Relaxed structures: MgSnO2

In MgSnO2, every Sn atom was replaced by Ge or Pb. Each began in the structure of MgSnO2, and the atoms and the lattice relaxed within its symmetry.

MgPbO2 (P4mm), held on the lattice of MgSnO2, relaxed in rev-vdW-DF2 (VASP):
{"group": "P4mm", "cell": {"a": 3.92, "c": 12.88}, "sites": [["Mg", "1a", 0, 0, 0.0453], ["Mg", "1b", 0.5, 0.5, 0.2532], ["Mg", "1b", 0.5, 0.5, 0.998], ["O", "2c", 0, 0.5, 0.0217], ["O", "2c", 0, 0.5, 0.2843], ["O", "2c", 0, 0.5, 0.6779], ["Pb", "1a", 0, 0, 0.3799], ["Pb", "1a", 0, 0, 0.7735], ["Pb", "1b", 0.5, 0.5, 0.5822]]}
